Relaxed structures: SrSn2Si2

A uniaxial stress strained SrSn2Si2 along [0001]. Positive strain is tensile. Indices refer to the conventional cell of the ordered crystal (P-3m1). The atoms and the rest of the lattice relaxed, so that the only stress is the imposed one.

SrSn2Si2 (P-3m1), relaxed in PBE (VASP):
{"group": "P-3m1", "cell": {"a": 4.757, "c": 6.984}, "sites": [["Si", "2d", "1/3", "2/3", 0.2624], ["Sn", "2d", "1/3", "2/3", 0.6508], ["Sr", "1a", 0, 0, 0]]}

SrSn2Si2 (P-3m1), +0.75% uniaxial strain along [0001], relaxed in PBE (VASP):
{"group": "P-3m1", "cell": {"a": 4.751, "c": 7.036}, "sites": [["Si", "2d", "1/3", "2/3", 0.2631], ["Sn", "2d", "1/3", "2/3", 0.6496], ["Sr", "1a", 0, 0, 0]]}

SrSn2Si2 (P-3m1), +1.5% uniaxial strain along [0001], relaxed in PBE (VASP):
{"group": "P-3m1", "cell": {"a": 4.743, "c": 7.088}, "sites": [["Si", "2d", "1/3", "2/3", 0.2639], ["Sn", "2d", "1/3", "2/3", 0.6486], ["Sr", "1a", 0, 0, 0]]}

SrSn2Si2 (P-3m1), +2.25% uniaxial strain along [0001], relaxed in PBE (VASP):
{"group": "P-3m1", "cell": {"a": 4.736, "c": 7.141}, "sites": [["Si", "2d", "1/3", "2/3", 0.2647], ["Sn", "2d", "1/3", "2/3", 0.6476], ["Sr", "1a", 0, 0, 0]]}

SrSn2Si2 (P-3m1), +2.25% uniaxial strain along [0001], other dimensions held, relaxed in PBE (VASP):
{"group": "P-3m1", "cell": {"a": 4.757, "c": 7.141}, "sites": [["Si", "2d", "1/3", "2/3", 0.2648], ["Sn", "2d", "1/3", "2/3", 0.6475], ["Sr", "1a", 0, 0, 0]]}
